Relaxed structures: GaAl3O6

In GaAl3O6, every O atom was replaced by S or Se. Each began in the structure of GaAl3O6, and the atoms and the lattice relaxed within its symmetry.

GaAl3O6 (Cm), relaxed in r2SCAN (VASP):
{"group": "Cm", "cell": {"a": 11.906, "b": 2.933, "c": 5.679, "beta": 104.16}, "sites": [["Al", "2a", 0.159, 0.5, 0.3187], ["Al", "2a", 0.3405, 0, 0.6825], ["Al", "2a", 0.4094, 0.5, 0.2043], ["Ga", "2a", 0.0918, 0, 0.7975], ["O", "2a", 0.1643, 0, 0.1188], ["O", "2a", 0.1757, 0, 0.5604], ["O", "2a", 0.327, 0.5, 0.433], ["O", "2a", 0.338, 0.5, 0.8914], ["O", "2a", 0.4955, 0, 0.2551], ["O", "2a", 0.4987, 0, 0.7383]]}

GaAl3O6 (Cm), relaxed in LDA (CP2K):
{"group": "Cm", "cell": {"a": 11.793, "b": 2.913, "c": 5.642, "beta": 104.12}, "sites": [["Al", "2a", 0.1591, 0.5, 0.3191], ["Al", "2a", 0.3403, 0, 0.682], ["Al", "2a", 0.4084, 0.5, 0.2031], ["Ga", "2a", 0.0927, 0, 0.799], ["O", "2a", 0.1665, 0, 0.1202], ["O", "2a", 0.1753, 0, 0.5586], ["O", "2a", 0.3274, 0.5, 0.4351], ["O", "2a", 0.3363, 0.5, 0.8903], ["O", "2a", 0.4952, 0, 0.2535], ["O", "2a", 0.4989, 0, 0.7391]]}

GaAl3S6 (Cm), relaxed in LDA (CP2K):
{"group": "Cm", "cell": {"a": 15.111, "b": 3.567, "c": 6.903, "beta": 102.8}, "sites": [["Al", "2a", 0.1619, 0.5, 0.3251], ["Al", "2a", 0.3381, 0, 0.692], ["Al", "2a", 0.4124, 0.5, 0.2029], ["Ga", "2a", 0.0861, 0, 0.8119], ["S", "2a", 0.0011, 0.5, 0.2265], ["S", "2a", 0.173, 0, 0.5687], ["S", "2a", 0.1801, 0, 0.1135], ["S", "2a", 0.3211, 0.5, 0.9], ["S", "2a", 0.3287, 0.5, 0.4419], ["S", "2a", 0.4975, 0, 0.7174]]}

GaAl3Se6 (Cm), relaxed in PBEsol (VASP):
{"group": "Cm", "cell": {"a": 16.076, "b": 3.792, "c": 7.366, "beta": 102.98}, "sites": [["Al", "2a", 0.0873, 0, 0.7938], ["Al", "2a", 0.1605, 0.5, 0.3011], ["Al", "2a", 0.3387, 0, 0.6679], ["Ga", "2a", 0.4149, 0.5, 0.1817], ["Se", "2a", 0.0024, 0.5, 0.3009], ["Se", "2a", 0.1702, 0, 0.5534], ["Se", "2a", 0.1825, 0, 0.0962], ["Se", "2a", 0.3181, 0.5, 0.8818], ["Se", "2a", 0.327, 0.5, 0.4262], ["Se", "2a", 0.4983, 0, 0.797]]}

GaAl3Se6 (Cm), relaxed in LDA (CP2K):
{"group": "Cm", "cell": {"a": 15.957, "b": 3.767, "c": 7.312, "beta": 102.88}, "sites": [["Al", "2a", 0.0869, 0, 0.7939], ["Al", "2a", 0.1604, 0.5, 0.2997], ["Al", "2a", 0.3388, 0, 0.668], ["Ga", "2a", 0.4153, 0.5, 0.1812], ["Se", "2a", 0.0027, 0.5, 0.3027], ["Se", "2a", 0.17, 0, 0.5529], ["Se", "2a", 0.1833, 0, 0.0949], ["Se", "2a", 0.3175, 0.5, 0.8815], ["Se", "2a", 0.327, 0.5, 0.426], ["Se", "2a", 0.4982, 0, 0.7993]]}
